Relaxed structures: CdZrCSe

In CdZrCSe, one Zr atom in 9 was replaced by Ti, Hf or Ta. All runs used one cell of 36 atoms, in which the atoms and the lattice relaxed.

Ti substituting for Zr in CdZrCSe (P3m1), 1 in 9, relaxed in PBE:
{"group": "R3m", "cell": {"a": 12.071, "c": 19.787}, "sites": [["C", "3a", 0, 0, 0.1027], ["C", "3a", 0, 0, 0.4301], ["C", "3a", 0, 0, 0.764], ["C", "18c", 0.0004, 0.3335, 0.4309], ["Cd", "9b", 0.111, 0.5555, 0.0795], ["Cd", "9b", 0.111, 0.5555, 0.7489], ["Cd", "9b", 0.1111, 0.2222, 0.7471], ["Se", "9b", 0.1061, 0.2122, 0.258], ["Se", "9b", 0.1109, 0.2219, 0.9288], ["Se", "9b", 0.111, 0.222, 0.5948], ["Ti", "3a", 0, 0, 0.1943], ["Zr", "3a", 0, 0, 0.529], ["Zr", "3a", 0, 0, 0.863], ["Zr", "18c", 0.0009, 0.334, 0.8633]]}

Hf substituting for Zr in CdZrCSe (P3m1), 1 in 9, relaxed in PBE:
{"group": "R3m", "cell": {"a": 12.09, "c": 19.89}, "sites": [["C", "3a", 0, 0, 0.1013], ["C", "3a", 0, 0, 0.4307], ["C", "3a", 0, 0, 0.7635], ["C", "18c", 0.0001, 0.3334, 0.7639], ["Cd", "9b", 0.1097, 0.2193, 0.0815], ["Cd", "9b", 0.1109, 0.5555, 0.4134], ["Cd", "9b", 0.111, 0.5555, 0.0808], ["Hf", "3a", 0, 0, 0.2008], ["Se", "9b", 0.1108, 0.5554, 0.2607], ["Se", "9b", 0.1109, 0.2218, 0.9274], ["Se", "9b", 0.1111, 0.2221, 0.2612], ["Zr", "3a", 0, 0, 0.5293], ["Zr", "3a", 0, 0, 0.8621], ["Zr", "18c", 0.0002, 0.333, 0.8623]]}

Ta substituting for Zr in CdZrCSe (P3m1), 1 in 9, spin-polarized, relaxed in PBE:
{"group": "R3m", "cell": {"a": 12.061, "c": 19.839}, "sites": [["C", "3a", 0, 0, 0.1035], ["C", "3a", 0, 0, 0.4329], ["C", "3a", 0, 0, 0.7622], ["C", "18c", 0.0002, 0.3339, 0.4302], ["Cd", "9b", 0.1078, 0.5539, 0.748], ["Cd", "9b", 0.1109, 0.2218, 0.4154], ["Cd", "9b", 0.1111, 0.2221, 0.745], ["Se", "9b", 0.1074, 0.5537, 0.2603], ["Se", "9b", 0.1084, 0.2167, 0.2595], ["Se", "9b", 0.1091, 0.2183, 0.9294], ["Ta", "3a", 0, 0, 0.1985], ["Zr", "3a", 0, 0, 0.5318], ["Zr", "3a", 0, 0, 0.8612], ["Zr", "18c", 0.0045, 0.3336, 0.8626]]}
